Relaxed structures: AuAgPb3

A uniaxial stress strained AuAgPb3 along [001]. Positive strain is tensile. Indices refer to the conventional cell of the ordered crystal (C2). The atoms and the rest of the lattice relaxed, so that the only stress is the imposed one.

AuAgPb3 (C2), -1.5% uniaxial strain along [001], relaxed in r2SCAN:
{"group": "C2", "cell": {"a": 11.485, "b": 6.789, "c": 6.858, "beta": 100.17}, "sites": [["Ag", "4c", 0.1068, 0.6448, 0.1699], ["Au", "2a", 0, 0.0128, 0], ["Au", "2b", 0, 0.4948, 0.5], ["Pb", "4c", 0.117, 0.8387, 0.7021], ["Pb", "4c", 0.1314, 0.1719, 0.3676], ["Pb", "4c", 0.1535, 0.3408, 0.8771]]}

AuAgPb3 (C2), -1.5% uniaxial strain along [001], relaxed in PBEsol:
{"group": "C2", "cell": {"a": 11.101, "b": 6.687, "c": 6.973, "beta": 103.97}, "sites": [["Ag", "4c", 0.1108, 0.6403, 0.1858], ["Au", "2a", 0, 0.0113, 0], ["Au", "2b", 0, 0.4909, 0.5], ["Pb", "4c", 0.1136, 0.8451, 0.7119], ["Pb", "4c", 0.1418, 0.1678, 0.382], ["Pb", "4c", 0.1513, 0.3457, 0.8841]]}

AuAgPb3 (C2), -3% uniaxial strain along [001], relaxed in r2SCAN:
{"group": "C2", "cell": {"a": 11.701, "b": 6.77, "c": 6.756, "beta": 98.97}, "sites": [["Ag", "4c", 0.1061, 0.6462, 0.1653], ["Au", "2a", 0, 0.0125, 0], ["Au", "2b", 0, 0.497, 0.5], ["Pb", "4c", 0.1189, 0.8356, 0.7001], ["Pb", "4c", 0.131, 0.1777, 0.3622], ["Pb", "4c", 0.1546, 0.3358, 0.8735]]}

AuAgPb3 (C2), -3% uniaxial strain along [001], relaxed in PBEsol:
{"group": "C2", "cell": {"a": 11.162, "b": 6.737, "c": 6.867, "beta": 102.79}, "sites": [["Ag", "4c", 0.1097, 0.643, 0.1809], ["Au", "2a", 0, 0.0128, 0], ["Au", "2b", 0, 0.4929, 0.5], ["Pb", "4c", 0.1153, 0.8416, 0.7103], ["Pb", "4c", 0.1386, 0.1685, 0.38], ["Pb", "4c", 0.152, 0.344, 0.8826]]}

AuAgPb3 (C2), -4.5% uniaxial strain along [001], relaxed in r2SCAN:
{"group": "C2", "cell": {"a": 11.87, "b": 6.768, "c": 6.653, "beta": 98.0}, "sites": [["Ag", "4c", 0.1058, 0.648, 0.1611], ["Au", "2a", 0, 0.0131, 0], ["Au", "2b", 0, 0.4986, 0.5], ["Pb", "4c", 0.1204, 0.8322, 0.6987], ["Pb", "4c", 0.1305, 0.1815, 0.3584], ["Pb", "4c", 0.1556, 0.3324, 0.8698]]}

AuAgPb3 (C2), -4.5% uniaxial strain along [001], relaxed in PBEsol:
{"group": "C2", "cell": {"a": 11.296, "b": 6.755, "c": 6.761, "beta": 101.8}, "sites": [["Ag", "4c", 0.1099, 0.6468, 0.1788], ["Au", "2a", 0, 0.0132, 0], ["Au", "2b", 0, 0.4935, 0.5], ["Pb", "4c", 0.1169, 0.838, 0.7089], ["Pb", "4c", 0.137, 0.1701, 0.3778], ["Pb", "4c", 0.1523, 0.3418, 0.8824]]}

AuAgPb3 (C2), -4.5% uniaxial strain along [001], other dimensions held, relaxed in r2SCAN:
{"group": "C2", "cell": {"a": 11.295, "b": 6.794, "c": 6.647, "beta": 100.54}, "sites": [["Ag", "4c", 0.1136, 0.6533, 0.1788], ["Au", "2a", 0, 0.019, 0], ["Au", "2b", 0, 0.49, 0.5], ["Pb", "4c", 0.1174, 0.8328, 0.7065], ["Pb", "4c", 0.138, 0.1669, 0.3796], ["Pb", "4c", 0.1521, 0.3426, 0.8831]]}

AuAgPb3 (C2), -4.5% uniaxial strain along [001], other dimensions held, relaxed in PBEsol:
{"group": "C2", "cell": {"a": 10.995, "b": 6.649, "c": 6.761, "beta": 104.25}, "sites": [["Ag", "4c", 0.1176, 0.6476, 0.1936], ["Au", "2a", 0, 0.0151, 0], ["Au", "2b", 0, 0.4871, 0.5], ["Pb", "4c", 0.1136, 0.8405, 0.7142], ["Pb", "4c", 0.1471, 0.1652, 0.3902], ["Pb", "4c", 0.15, 0.3456, 0.8885]]}
